Relaxed structures: Mg2RuGa3

In Mg2RuGa3, a fraction x of the Ga atoms was replaced by In. Every composition used one cell of 6 atoms with 3 of these sites, and the atoms and the lattice relaxed.

Mg2RuGa3 (R-3m), relaxed in r2SCAN+rVV10 (VASP):
{"group": "R-3m", "cell": {"a": 5.214, "c": 12.407}, "sites": [["Ga", "9d", 0, 0.5, 0.5], ["Mg", "6c", 0, 0, 0.3693], ["Ru", "3a", 0, 0, 0]]}

Mg2RuGa3 (R-3m), relaxed in OFR2 (VASP):
{"group": "R-3m", "cell": {"a": 5.197, "c": 12.354}, "sites": [["Ga", "9d", 0, 0.5, 0.5], ["Mg", "6c", 0, 0, 0.3696], ["Ru", "3a", 0, 0, 0]]}

Mg2RuGa3 (R-3m), relaxed in HISS (our DFT code):
{"group": "R-3m", "cell": {"a": 5.227, "c": 12.388}, "sites": [["Ga", "9d", 0, 0.5, 0.5], ["Mg", "6c", 0, 0, 0.3685], ["Ru", "3a", 0, 0, 0]]}

Mg2RuInGa2 (C2/m), unstable to distortion according to a learned potential, relaxed in PBEsol (our DFT code):
{"group": "C2/m", "cell": {"a": 8.885, "b": 5.217, "c": 5.384, "beta": 121.23}, "sites": [["Ga", "4e", 0.25, 0.25, 0], ["In", "2c", 0, 0, 0.5], ["Mg", "4i", 0.1184, 0.5, 0.3426], ["Ru", "2a", 0, 0, 0]]}

Mg2RuInGa2 (C2/m), unstable to distortion according to a learned potential, relaxed in r2SCAN+rVV10 (VASP):
{"group": "C2/m", "cell": {"a": 8.914, "b": 5.2, "c": 5.4, "beta": 121.52}, "sites": [["Ga", "4e", 0.25, 0.25, 0], ["In", "2c", 0, 0, 0.5], ["Mg", "4i", 0.1186, 0.5, 0.3413], ["Ru", "2a", 0, 0, 0]]}

Mg2RuInGa2 (C2/m), unstable to distortion according to a learned potential, relaxed in OFR2 (VASP):
{"group": "C2/m", "cell": {"a": 8.879, "b": 5.181, "c": 5.386, "beta": 121.21}, "sites": [["Ga", "4e", 0.25, 0.25, 0], ["In", "2c", 0, 0, 0.5], ["Mg", "4i", 0.1182, 0.5, 0.3398], ["Ru", "2a", 0, 0, 0]]}

Mg2RuInGa2 (C2/m), unstable to distortion according to a learned potential, relaxed in HSE06 (our DFT code):
{"group": "C2/m", "cell": {"a": 8.92, "b": 5.242, "c": 5.406, "beta": 121.13}, "sites": [["Ga", "4e", 0.25, 0.25, 0], ["In", "2c", 0, 0, 0.5], ["Mg", "4i", 0.1179, 0.5, 0.3396], ["Ru", "2a", 0, 0, 0]]}

Mg2RuInGa2 (C2/m), unstable to distortion according to a learned potential, relaxed in HISS (our DFT code):
{"group": "C2/m", "cell": {"a": 8.907, "b": 5.208, "c": 5.394, "beta": 121.28}, "sites": [["Ga", "4e", 0.25, 0.25, 0], ["In", "2c", 0, 0, 0.5], ["Mg", "4i", 0.1182, 0.5, 0.3383], ["Ru", "2a", 0, 0, 0]]}

Mg2RuIn2Ga (C2/m), unstable to distortion according to a learned potential, relaxed in PBEsol (our DFT code):
{"group": "C2/m", "cell": {"a": 9.094, "b": 5.83, "c": 5.212, "beta": 123.39}, "sites": [["Ga", "2c", 0, 0, 0.5], ["In", "4e", 0.25, 0.25, 0], ["Mg", "4i", 0.14, 0.5, 0.388], ["Ru", "2a", 0, 0, 0]]}

Mg2RuIn2Ga (C2/m), unstable to distortion according to a learned potential, relaxed in OFR2 (VASP):
{"group": "C2/m", "cell": {"a": 9.077, "b": 5.839, "c": 5.201, "beta": 123.61}, "sites": [["Ga", "2c", 0, 0, 0.5], ["In", "4e", 0.25, 0.25, 0], ["Mg", "4i", 0.1411, 0.5, 0.3894], ["Ru", "2a", 0, 0, 0]]}

Mg2RuIn2Ga (C2/m), unstable to distortion according to a learned potential, relaxed in HSE06 (our DFT code):
{"group": "C2/m", "cell": {"a": 9.109, "b": 5.885, "c": 5.231, "beta": 123.33}, "sites": [["Ga", "2c", 0, 0, 0.5], ["In", "4e", 0.25, 0.25, 0], ["Mg", "4i", 0.1424, 0.5, 0.3915], ["Ru", "2a", 0, 0, 0]]}

Mg2RuIn3 (R-3m), unstable to distortion according to a learned potential, relaxed in PBEsol (our DFT code):
{"group": "R-3m", "cell": {"a": 5.784, "c": 12.868}, "sites": [["In", "9d", 0, 0.5, 0.5], ["Mg", "6c", 0, 0, 0.3719], ["Ru", "3a", 0, 0, 0]]}

Mg2RuIn3 (R-3m), unstable to distortion according to a learned potential, relaxed in r2SCAN+rVV10 (VASP):
{"group": "R-3m", "cell": {"a": 5.777, "c": 12.951}, "sites": [["In", "9d", 0, 0.5, 0.5], ["Mg", "6c", 0, 0, 0.3712], ["Ru", "3a", 0, 0, 0]]}

Mg2RuIn3 (R-3m), unstable to distortion according to a learned potential, relaxed in OFR2 (VASP):
{"group": "R-3m", "cell": {"a": 5.77, "c": 12.868}, "sites": [["In", "9d", 0, 0.5, 0.5], ["Mg", "6c", 0, 0, 0.3714], ["Ru", "3a", 0, 0, 0]]}

Mg2RuIn3 (R-3m), unstable to distortion according to a learned potential, relaxed in HSE06 (our DFT code):
{"group": "R-3m", "cell": {"a": 5.809, "c": 12.923}, "sites": [["In", "9d", 0, 0.5, 0.5], ["Mg", "6c", 0, 0, 0.3712], ["Ru", "3a", 0, 0, 0]]}

Mg2RuIn3 (R-3m), unstable to distortion according to a learned potential, relaxed in HISS (our DFT code):
{"group": "R-3m", "cell": {"a": 5.775, "c": 12.929}, "sites": [["In", "9d", 0, 0.5, 0.5], ["Mg", "6c", 0, 0, 0.3704], ["Ru", "3a", 0, 0, 0]]}
